Relaxed structures: Sn2Ge3S2Te3

Films of Sn2Ge3S2Te3 with (010) faces were cut to different thicknesses. Each has the bulk's composition, and bare surfaces. Indices refer to the conventional cell of the ordered crystal (Cm). On the hexagonal axes of the simpler crystal in which S and Ge aren't told apart, (010) is of the type {11-20}. The in-plane lattice was held at the bulk's, and all atoms relaxed.

The (010) surface of Sn2Ge3S2Te3 (Cm), 4.1 Å film, relaxed in PBEsol (GPAW):
20
Lattice="16.9082 0 0 -0.9223 7.2004 0 0 0 15.0669" pbc="T T F"
Te 8.593 0.098 6.362
Te 11.641 2.867 6.396
Sn 16.283 3.644 6.438
Te 4.618 4.507 6.406
Sn 2.403 6.953 6.557
Ge 13.479 0.685 6.693
Ge 6.548 2.382 6.886
Ge 9.577 5.159 6.882
S 14.481 5.562 6.999
S 1.44 1.603 7.18
S 0.979 5.203 7.886
S 14.942 1.962 8.068
Ge 10.038 1.559 8.185
Ge 6.087 5.982 8.181
Ge 13.018 4.285 8.374
Sn 2.864 3.353 8.51
Sn 16.744 0.043 8.628
Te 5.079 0.907 8.661
Te 8.132 3.698 8.705
Te 11.18 6.468 8.671

The (010) surface of Sn2Ge3S2Te3 (Cm), 6.2 Å film, relaxed in PBEsol (GPAW):
30
Lattice="16.9082 0 0 -0.9223 7.2004 0 0 0 17.1337" pbc="T T F"
Te 4.483 4.547 6.448
Sn 2.398 6.353 6.538
Te 8.446 0.188 6.58
Te 11.555 3.107 6.564
Sn -0.445 3.504 6.647
Ge 9.781 4.956 6.642
Ge 13.858 0.643 6.743
S 1.291 1.804 6.689
Ge 6.683 2.061 6.691
S 14.339 6.126 6.765
Sn 0.05 0.178 8.567
Te 4.905 0.794 8.567
Ge 9.969 1.626 8.567
S 14.948 2.214 8.567
Sn 2.85 3.036 8.567
Te 7.999 3.76 8.567
Ge 13.051 4.589 8.567
S 0.912 5.083 8.567
Ge 5.952 5.883 8.567
Te 11.053 6.639 8.567
Ge 13.858 0.643 10.391
S 1.291 1.804 10.445
Ge 6.683 2.061 10.443
S 14.339 6.126 10.368
Sn -0.445 3.504 10.486
Ge 9.781 4.956 10.492
Te 8.446 0.188 10.554
Te 11.555 3.107 10.57
Sn 2.398 6.353 10.596
Te 4.483 4.547 10.685

The (010) surface of Sn2Ge3S2Te3 (Cm), 8.3 Å film, relaxed in PBEsol (GPAW):
40
Lattice="16.9082 0 0 -0.9223 7.2004 0 0 0 19.2006" pbc="T T F"
Te 8.507 0.132 6.316
Te 4.484 4.449 6.347
Te 11.593 3.06 6.369
Sn 16.396 3.531 6.548
Sn 2.448 6.636 6.456
Ge 6.681 2.244 6.731
Ge 13.716 0.65 6.802
S 1.272 1.627 6.827
Ge 9.652 5.054 6.818
S 14.415 5.981 6.867
Ge 10.095 1.516 8.139
S 0.906 5.263 8.069
Ge 6.099 5.831 8.142
S 14.822 2.231 8.302
Ge 13.134 4.37 8.264
Sn 2.86 3.059 8.394
Te 5.035 0.922 8.485
Sn 16.893 0.062 8.559
Te 8.04 3.727 8.637
Te 11.08 6.573 8.625
Te 8.502 0.126 10.564
Te 11.541 2.973 10.576
Sn 16.432 3.662 10.642
Te 4.574 4.522 10.715
Sn 2.399 6.659 10.806
Ge 13.595 0.77 10.937
S 14.361 5.831 10.898
S 1.367 1.663 11.131
Ge 6.561 2.231 11.058
Ge 9.633 5.117 11.062
S 14.876 2.38 12.333
Ge 10.113 1.454 12.383
Ge 13.255 4.251 12.398
S 0.811 5.227 12.374
Ge 6.22 5.845 12.469
Sn 2.91 3.036 12.745
Sn 15.935 7.131 12.653
Te 11.132 6.66 12.832
Te 4.945 0.849 12.853
Te 8.046 3.732 12.885
